Relaxed structures: Ti4Mn3Rh

In Ti4Mn3Rh, one Mn atom in 12 (site 1 of 2) was replaced by Cu or Re. All runs used one cell of 32 atoms, in which the atoms and the lattice relaxed.

Ti4Mn3Rh (Pmmm), spin-polarized, relaxed in r2SCAN (doubtful):
{"group": "Pmmm", "cell": {"a": 3.015, "b": 4.305, "c": 8.448}, "sites": [["Mn", "1f", 0.5, 0.5, 0], ["Mn", "2s", 0.5, 0, 0.2486], ["Rh", "1h", 0.5, 0.5, 0.5], ["Ti", "1a", 0, 0, 0], ["Ti", "1c", 0, 0, 0.5], ["Ti", "2r", 0, 0.5, 0.2404]]}

Ti4Mn3Rh (Pmmm), spin-polarized, relaxed in PBEsol:
{"group": "Pmmm", "cell": {"a": 2.966, "b": 4.247, "c": 8.336}, "sites": [["Mn", "1f", 0.5, 0.5, 0], ["Mn", "2s", 0.5, 0, 0.2495], ["Rh", "1h", 0.5, 0.5, 0.5], ["Ti", "1a", 0, 0, 0], ["Ti", "1c", 0, 0, 0.5], ["Ti", "2r", 0, 0.5, 0.2385]]}

Ti4Mn3Rh (Pmmm), spin-polarized, relaxed in r2SCAN+rVV10 (doubtful):
{"group": "Pmmm", "cell": {"a": 3.003, "b": 4.29, "c": 8.419}, "sites": [["Mn", "1f", 0.5, 0.5, 0], ["Mn", "2s", 0.5, 0, 0.2488], ["Rh", "1h", 0.5, 0.5, 0.5], ["Ti", "1a", 0, 0, 0], ["Ti", "1c", 0, 0, 0.5], ["Ti", "2r", 0, 0.5, 0.2402]]}

Cu substituting for Mn (site 1 of 2) in Ti4Mn3Rh (Pmmm), 1 in 12, spin-polarized, relaxed in r2SCAN (doubtful):
{"group": "Fmmm", "cell": {"a": 8.553, "b": 12.044, "c": 17.03}, "sites": [["Cu", "4a", 0, 0, 0], ["Mn", "4b", 0, 0, 0.5], ["Mn", "8h", 0, 0.2497, 0], ["Mn", "16j", 0.25, 0.25, 0.1248], ["Mn", "16n", 0.2498, 0, 0.3751], ["Rh", "8c", 0, 0.25, 0.25], ["Rh", "8i", 0, 0, 0.2498], ["Ti", "16k", 0.25, 0.1247, 0.25], ["Ti", "16m", 0, 0.1248, 0.38], ["Ti", "16m", 0, 0.1275, 0.1224], ["Ti", "16o", 0.2471, 0.1274, 0.5]]}

Cu substituting for Mn (site 1 of 2) in Ti4Mn3Rh (Pmmm), 1 in 12, spin-polarized, relaxed in PBEsol:
{"group": "Fmmm", "cell": {"a": 8.445, "b": 11.87, "c": 16.814}, "sites": [["Cu", "4a", 0, 0, 0], ["Mn", "4b", 0, 0, 0.5], ["Mn", "8h", 0, 0.2493, 0], ["Mn", "16j", 0.25, 0.25, 0.125], ["Mn", "16n", 0.2481, 0, 0.1249], ["Rh", "8c", 0, 0.25, 0.25], ["Rh", "8i", 0, 0, 0.2501], ["Ti", "16k", 0.25, 0.1247, 0.25], ["Ti", "16m", 0, 0.1244, 0.3808], ["Ti", "16m", 0, 0.128, 0.1222], ["Ti", "16o", 0.2461, 0.1275, 0.5]]}

Cu substituting for Mn (site 1 of 2) in Ti4Mn3Rh (Pmmm), 1 in 12, spin-polarized, relaxed in r2SCAN+rVV10 (doubtful):
{"group": "Fmmm", "cell": {"a": 8.514, "b": 11.989, "c": 16.966}, "sites": [["Cu", "4a", 0, 0, 0], ["Mn", "4b", 0, 0, 0.5], ["Mn", "8h", 0, 0.2494, 0], ["Mn", "16j", 0.25, 0.25, 0.1249], ["Mn", "16n", 0.2496, 0, 0.125], ["Rh", "8c", 0, 0.25, 0.25], ["Rh", "8i", 0, 0, 0.2499], ["Ti", "16k", 0.25, 0.1247, 0.25], ["Ti", "16m", 0, 0.1246, 0.3803], ["Ti", "16m", 0, 0.1275, 0.1223], ["Ti", "16o", 0.2466, 0.1273, 0.5]]}

Re substituting for Mn (site 1 of 2) in Ti4Mn3Rh (Pmmm), 1 in 12, spin-polarized, relaxed in r2SCAN (doubtful):
{"group": "Fmmm", "cell": {"a": 8.623, "b": 12.119, "c": 17.026}, "sites": [["Mn", "4b", 0, 0, 0.5], ["Mn", "8h", 0, 0.2477, 0.5], ["Mn", "16j", 0.25, 0.25, 0.125], ["Mn", "16n", 0.2467, 0, 0.3754], ["Re", "4a", 0, 0, 0], ["Rh", "8c", 0, 0.25, 0.25], ["Rh", "8i", 0, 0, 0.2497], ["Ti", "16k", 0.25, 0.1252, 0.25], ["Ti", "16m", 0, 0.1258, 0.3784], ["Ti", "16m", 0, 0.1268, 0.1218], ["Ti", "16o", 0.2488, 0.127, 0.5]]}

Re substituting for Mn (site 1 of 2) in Ti4Mn3Rh (Pmmm), 1 in 12, spin-polarized, relaxed in PBEsol:
{"group": "Fmmm", "cell": {"a": 8.503, "b": 11.915, "c": 16.776}, "sites": [["Mn", "4b", 0, 0, 0.5], ["Mn", "8h", 0, 0.249, 0.5], ["Mn", "16j", 0.25, 0.25, 0.1254], ["Mn", "16n", 0.2489, 0, 0.3745], ["Re", "4a", 0, 0, 0], ["Rh", "8c", 0, 0.25, 0.25], ["Rh", "8i", 0, 0, 0.2502], ["Ti", "16k", 0.25, 0.1248, 0.25], ["Ti", "16m", 0, 0.1244, 0.3802], ["Ti", "16m", 0, 0.1275, 0.1215], ["Ti", "16o", 0.2469, 0.1264, 0.5]]}

Re substituting for Mn (site 1 of 2) in Ti4Mn3Rh (Pmmm), 1 in 12, spin-polarized, relaxed in r2SCAN+rVV10 (doubtful):
{"group": "Fmmm", "cell": {"a": 8.594, "b": 12.065, "c": 16.953}, "sites": [["Mn", "4b", 0, 0, 0.5], ["Mn", "8h", 0, 0.2479, 0.5], ["Mn", "16j", 0.25, 0.25, 0.125], ["Mn", "16n", 0.2471, 0, 0.3752], ["Re", "4a", 0, 0, 0], ["Rh", "8c", 0, 0.25, 0.25], ["Rh", "8i", 0, 0, 0.2498], ["Ti", "16k", 0.25, 0.1251, 0.25], ["Ti", "16m", 0, 0.1255, 0.3788], ["Ti", "16m", 0, 0.1269, 0.1218], ["Ti", "16o", 0.2485, 0.1268, 0.5]]}
